Relaxed structures: AgInGa2

One point defect at a time was put into AgInGa2: Ga-on-Ag antisite; In-on-Ag antisite; Ag-on-In antisite. The perfect cell has 32 atoms. Its lattice was held, and the atoms relaxed.

AgInGa2 (P4/mmm), relaxed in r2SCAN:
{"group": "P4/mmm", "cell": {"a": 3.077, "c": 8.277}, "sites": [["Ag", "1a", 0, 0, 0], ["Ga", "2h", 0.5, 0.5, 0.2219], ["In", "1b", 0, 0, 0.5]]}

AgInGa2 (P4/mmm), relaxed in PBEsol:
{"group": "P4/mmm", "cell": {"a": 3.074, "c": 8.124}, "sites": [["Ag", "1a", 0, 0, 0], ["Ga", "2h", 0.5, 0.5, 0.2198], ["In", "1b", 0, 0, 0.5]]}

AgInGa2 (P4/mmm), relaxed in r2SCAN+D3(BJ):
{"group": "P4/mmm", "cell": {"a": 3.049, "c": 8.225}, "sites": [["Ag", "1a", 0, 0, 0], ["Ga", "2h", 0.5, 0.5, 0.2231], ["In", "1b", 0, 0, 0.5]]}

A neutral Ga-on-Ag antisite in AgInGa2 (P4/mmm), 32-atom cell, relaxed in r2SCAN:
{"group": "I4/mmm", "cell": {"a": 8.703, "c": 16.555}, "sites": [["Ag", "2b", 0, 0, 0.5], ["Ag", "4c", 0, 0.5, 0], ["Ag", "8h", 0.2459, 0.2459, 0.5], ["Ga", "2a", 0, 0, 0], ["Ga", "16n", 0, 0.248, 0.3867], ["Ga", "16n", 0, 0.2514, 0.1085], ["In", "4d", 0, 0.5, 0.25], ["In", "4e", 0, 0, 0.2408], ["In", "8f", 0.25, 0.25, 0.25]]}

A neutral Ga-on-Ag antisite in AgInGa2 (P4/mmm), 32-atom cell, relaxed in PBEsol:
{"group": "I4/mmm", "cell": {"a": 8.693, "c": 16.248}, "sites": [["Ag", "2b", 0, 0, 0.5], ["Ag", "4c", 0, 0.5, 0], ["Ag", "8h", 0.2477, 0.2477, 0.5], ["Ga", "2a", 0, 0, 0], ["Ga", "16n", 0, 0.248, 0.389], ["Ga", "16n", 0, 0.2522, 0.1089], ["In", "4d", 0, 0.5, 0.25], ["In", "4e", 0, 0, 0.2448], ["In", "8f", 0.25, 0.25, 0.25]]}

A neutral Ga-on-Ag antisite in AgInGa2 (P4/mmm), 32-atom cell, relaxed in r2SCAN+D3(BJ):
{"group": "I4/mmm", "cell": {"a": 8.624, "c": 16.449}, "sites": [["Ag", "2b", 0, 0, 0.5], ["Ag", "4c", 0, 0.5, 0], ["Ag", "8h", 0.2463, 0.2463, 0.5], ["Ga", "2a", 0, 0, 0], ["Ga", "16n", 0, 0.2481, 0.3863], ["Ga", "16n", 0, 0.2514, 0.1093], ["In", "4d", 0, 0.5, 0.25], ["In", "4e", 0, 0, 0.2415], ["In", "8f", 0.25, 0.25, 0.25]]}

A neutral In-on-Ag antisite in AgInGa2 (P4/mmm), 32-atom cell, relaxed in r2SCAN:
{"group": "I4/mmm", "cell": {"a": 8.703, "c": 16.555}, "sites": [["Ag", "2b", 0, 0, 0.5], ["Ag", "4c", 0, 0.5, 0], ["Ag", "8h", 0.2474, 0.2474, 0.5], ["Ga", "16n", 0, 0.2441, 0.3873], ["Ga", "16n", 0, 0.2658, 0.1131], ["In", "2a", 0, 0, 0], ["In", "4d", 0, 0.5, 0.25], ["In", "4e", 0, 0, 0.2375], ["In", "8f", 0.25, 0.25, 0.25]]}

A neutral In-on-Ag antisite in AgInGa2 (P4/mmm), 32-atom cell, relaxed in PBEsol:
{"group": "I4/mmm", "cell": {"a": 8.693, "c": 16.248}, "sites": [["Ag", "2b", 0, 0, 0.5], ["Ag", "4c", 0, 0.5, 0], ["Ag", "8h", 0.2487, 0.2487, 0.5], ["Ga", "16n", 0, 0.2449, 0.3892], ["Ga", "16n", 0, 0.2649, 0.1129], ["In", "2a", 0, 0, 0], ["In", "4d", 0, 0.5, 0.25], ["In", "4e", 0, 0, 0.2412], ["In", "8f", 0.25, 0.25, 0.25]]}

A neutral In-on-Ag antisite in AgInGa2 (P4/mmm), 32-atom cell, relaxed in r2SCAN+D3(BJ):
{"group": "I4/mmm", "cell": {"a": 8.624, "c": 16.449}, "sites": [["Ag", "2b", 0, 0, 0.5], ["Ag", "4c", 0, 0.5, 0], ["Ag", "8h", 0.2475, 0.2475, 0.5], ["Ga", "16n", 0, 0.2445, 0.3868], ["Ga", "16n", 0, 0.2647, 0.1136], ["In", "2a", 0, 0, 0], ["In", "4d", 0, 0.5, 0.25], ["In", "4e", 0, 0, 0.2386], ["In", "8f", 0.25, 0.25, 0.25]]}

A neutral Ag-on-In antisite in AgInGa2 (P4/mmm), 32-atom cell, relaxed in r2SCAN:
{"group": "I4/mmm", "cell": {"a": 8.703, "c": 16.555}, "sites": [["Ag", "2a", 0, 0, 0], ["Ag", "4d", 0, 0.5, 0.25], ["Ag", "4e", 0, 0, 0.2601], ["Ag", "8f", 0.25, 0.25, 0.25], ["Ga", "16n", 0, 0.2379, 0.1404], ["Ga", "16n", 0, 0.2567, 0.3638], ["In", "2b", 0, 0, 0.5], ["In", "4c", 0, 0.5, 0], ["In", "8h", 0.241, 0.241, 0]]}

A neutral Ag-on-In antisite in AgInGa2 (P4/mmm), 32-atom cell, relaxed in PBEsol:
{"group": "I4/mmm", "cell": {"a": 8.693, "c": 16.248}, "sites": [["Ag", "2a", 0, 0, 0], ["Ag", "4d", 0, 0.5, 0.25], ["Ag", "4e", 0, 0, 0.2586], ["Ag", "8f", 0.25, 0.25, 0.25], ["Ga", "16n", 0, 0.2396, 0.1408], ["Ga", "16n", 0, 0.2555, 0.3627], ["In", "2b", 0, 0, 0.5], ["In", "4c", 0, 0.5, 0], ["In", "8h", 0.2407, 0.2407, 0]]}

A neutral Ag-on-In antisite in AgInGa2 (P4/mmm), 32-atom cell, relaxed in r2SCAN+D3(BJ):
{"group": "I4/mmm", "cell": {"a": 8.624, "c": 16.449}, "sites": [["Ag", "2a", 0, 0, 0], ["Ag", "4d", 0, 0.5, 0.25], ["Ag", "4e", 0, 0, 0.2592], ["Ag", "8f", 0.25, 0.25, 0.25], ["Ga", "16n", 0, 0.2387, 0.1398], ["Ga", "16n", 0, 0.2561, 0.3642], ["In", "2b", 0, 0, 0.5], ["In", "4c", 0, 0.5, 0], ["In", "8h", 0.2415, 0.2415, 0]]}
